Relaxed structures: Mn2CoGaN

Shear strain was applied to Mn2CoGaN between [100] and [001]. The strain is the decrease of the right angle between them, in hundredths of a radian. Only the atoms relaxed in the strained cells.

Mn2CoGaN (P4/mmm), +2.25% shear strain between [100] and [001], spin-polarized, relaxed in PBE (Quantum ESPRESSO):
{"group": "P2/m", "cell": {"a": 3.751, "b": 3.751, "c": 3.813, "beta": 91.29}, "sites": [["Co", "1e", 0.5, 0.5, 0], ["Ga", "1a", 0, 0, 0], ["Mn", "1f", 0, 0.5, 0.5], ["Mn", "1g", 0.5, 0, 0.5], ["N", "1h", 0.5, 0.5, 0.5]]}

Mn2CoGaN (P4/mmm), +4.5% shear strain between [100] and [001], spin-polarized, relaxed in PBE (Quantum ESPRESSO):
{"group": "P2/m", "cell": {"a": 3.752, "b": 3.751, "c": 3.814, "beta": 92.58}, "sites": [["Co", "1e", 0.5, 0.5, 0], ["Ga", "1a", 0, 0, 0], ["Mn", "1f", 0, 0.5, 0.5], ["Mn", "1g", 0.5, 0, 0.5], ["N", "1h", 0.5, 0.5, 0.5]]}

Mn2CoGaN (P4/mmm), +6.75% shear strain between [100] and [001], spin-polarized, relaxed in PBE (Quantum ESPRESSO):
{"group": "P2/m", "cell": {"a": 3.753, "b": 3.751, "c": 3.815, "beta": 93.87}, "sites": [["Co", "1e", 0.5, 0.5, 0], ["Ga", "1a", 0, 0, 0], ["Mn", "1f", 0, 0.5, 0.5], ["Mn", "1g", 0.5, 0, 0.5], ["N", "1h", 0.5, 0.5, 0.5]]}
